Relaxed structures: MgZrNi2

Shear strain was applied to MgZrNi2 between [001] and [110]. The strain is the decrease of the right angle between them, in hundredths of a radian. Only the atoms relaxed in the strained cells.

MgZrNi2 (Fm-3m), relaxed in r2SCAN+rVV10 (our DFT code):
{"group": "Fm-3m", "cell": {"a": 6.189}, "sites": [["Mg", "4a", 0, 0, 0], ["Ni", "8c", 0.25, 0.25, 0.25], ["Zr", "4b", 0, 0, 0.5]]}

MgZrNi2 (Fm-3m), relaxed in vdW-DF2 (SIESTA):
{"group": "Fm-3m", "cell": {"a": 6.324}, "sites": [["Mg", "4a", 0, 0, 0], ["Ni", "8c", 0.25, 0.25, 0.25], ["Zr", "4b", 0, 0, 0.5]]}

MgZrNi2 (Fm-3m), +0.75% shear strain between [001] and [110], relaxed in r2SCAN (our DFT code):
{"group": "C2/m", "cell": {"a": 7.577, "b": 4.39, "c": 4.39, "beta": 124.98}, "sites": [["Mg", "2a", 0, 0, 0], ["Ni", "4i", 0.25, 0.5, 0.2497], ["Zr", "2d", 0, 0.5, 0.5]]}

MgZrNi2 (Fm-3m), +0.75% shear strain between [001] and [110], relaxed in PBEsol (our DFT code):
{"group": "C2/m", "cell": {"a": 7.536, "b": 4.366, "c": 4.366, "beta": 124.98}, "sites": [["Mg", "2a", 0, 0, 0], ["Ni", "4i", 0.25, 0.5, 0.2496], ["Zr", "2d", 0, 0.5, 0.5]]}

MgZrNi2 (Fm-3m), +0.75% shear strain between [001] and [110], relaxed in r2SCAN+rVV10 (our DFT code):
{"group": "C2/m", "cell": {"a": 7.553, "b": 4.376, "c": 4.376, "beta": 124.98}, "sites": [["Mg", "2a", 0, 0, 0], ["Ni", "4i", 0.25, 0.5, 0.2497], ["Zr", "2d", 0, 0.5, 0.5]]}

MgZrNi2 (Fm-3m), +0.75% shear strain between [001] and [110], relaxed in HSE06 (our DFT code):
{"group": "C2/m", "cell": {"a": 7.576, "b": 4.39, "c": 4.39, "beta": 124.98}, "sites": [["Mg", "2a", 0, 0, 0], ["Ni", "4i", 0.25, 0.5, 0.2495], ["Zr", "2d", 0, 0.5, 0.5]]}

MgZrNi2 (Fm-3m), +0.75% shear strain between [001] and [110], relaxed in vdW-DF2 (SIESTA):
{"group": "C2/m", "cell": {"a": 7.718, "b": 4.472, "c": 4.472, "beta": 124.98}, "sites": [["Mg", "2a", 0, 0, 0], ["Ni", "4i", 0.25, 0.5, 0.2493], ["Zr", "2d", 0, 0.5, 0.5]]}

MgZrNi2 (Fm-3m), +1.5% shear strain between [001] and [110], relaxed in r2SCAN (our DFT code):
{"group": "C2/m", "cell": {"a": 7.55, "b": 4.39, "c": 4.39, "beta": 124.69}, "sites": [["Mg", "2a", 0, 0, 0], ["Ni", "4i", 0.25, 0.5, 0.2494], ["Zr", "2d", 0, 0.5, 0.5]]}

MgZrNi2 (Fm-3m), +1.5% shear strain between [001] and [110], relaxed in PBEsol (our DFT code):
{"group": "C2/m", "cell": {"a": 7.509, "b": 4.366, "c": 4.366, "beta": 124.69}, "sites": [["Mg", "2a", 0, 0, 0], ["Ni", "4i", 0.25, 0.5, 0.2493], ["Zr", "2d", 0, 0.5, 0.5]]}

MgZrNi2 (Fm-3m), +1.5% shear strain between [001] and [110], relaxed in r2SCAN+rVV10 (our DFT code):
{"group": "C2/m", "cell": {"a": 7.527, "b": 4.376, "c": 4.377, "beta": 124.69}, "sites": [["Mg", "2a", 0, 0, 0], ["Ni", "4i", 0.25, 0.5, 0.2494], ["Zr", "2d", 0, 0.5, 0.5]]}

MgZrNi2 (Fm-3m), +1.5% shear strain between [001] and [110], relaxed in HSE06 (our DFT code):
{"group": "C2/m", "cell": {"a": 7.549, "b": 4.39, "c": 4.39, "beta": 124.69}, "sites": [["Mg", "2a", 0, 0, 0], ["Ni", "4i", 0.2499, 0.5, 0.249], ["Zr", "2d", 0, 0.5, 0.5]]}

MgZrNi2 (Fm-3m), +1.5% shear strain between [001] and [110], relaxed in vdW-DF2 (SIESTA):
{"group": "C2/m", "cell": {"a": 7.691, "b": 4.472, "c": 4.472, "beta": 124.69}, "sites": [["Mg", "2a", 0, 0, 0], ["Ni", "4i", 0.2498, 0.5, 0.2481], ["Zr", "2d", 0, 0.5, 0.5]]}

MgZrNi2 (Fm-3m), +2.25% shear strain between [001] and [110], relaxed in r2SCAN (our DFT code):
{"group": "C2/m", "cell": {"a": 7.523, "b": 4.39, "c": 4.39, "beta": 124.4}, "sites": [["Mg", "2a", 0, 0, 0], ["Ni", "4i", 0.2499, 0.5, 0.2491], ["Zr", "2d", 0, 0.5, 0.5]]}

MgZrNi2 (Fm-3m), +2.25% shear strain between [001] and [110], relaxed in PBEsol (our DFT code):
{"group": "C2/m", "cell": {"a": 7.482, "b": 4.366, "c": 4.366, "beta": 124.4}, "sites": [["Mg", "2a", 0, 0, 0], ["Ni", "4i", 0.2499, 0.5, 0.249], ["Zr", "2d", 0, 0.5, 0.5]]}

MgZrNi2 (Fm-3m), +2.25% shear strain between [001] and [110], relaxed in r2SCAN+rVV10 (our DFT code):
{"group": "C2/m", "cell": {"a": 7.5, "b": 4.376, "c": 4.377, "beta": 124.4}, "sites": [["Mg", "2a", 0, 0, 0], ["Ni", "4i", 0.2499, 0.5, 0.2491], ["Zr", "2d", 0, 0.5, 0.5]]}

MgZrNi2 (Fm-3m), +2.25% shear strain between [001] and [110], relaxed in HSE06 (our DFT code):
{"group": "C2/m", "cell": {"a": 7.523, "b": 4.39, "c": 4.39, "beta": 124.4}, "sites": [["Mg", "2a", 0, 0, 0], ["Ni", "4i", 0.2499, 0.5, 0.2484], ["Zr", "2d", 0, 0.5, 0.5]]}

MgZrNi2 (Fm-3m), +2.25% shear strain between [001] and [110], relaxed in vdW-DF2 (SIESTA):
{"group": "C2/m", "cell": {"a": 7.664, "b": 4.472, "c": 4.472, "beta": 124.4}, "sites": [["Mg", "2a", 0, 0, 0], ["Ni", "4i", 0.2498, 0.5, 0.2478], ["Zr", "2d", 0, 0.5, 0.5]]}
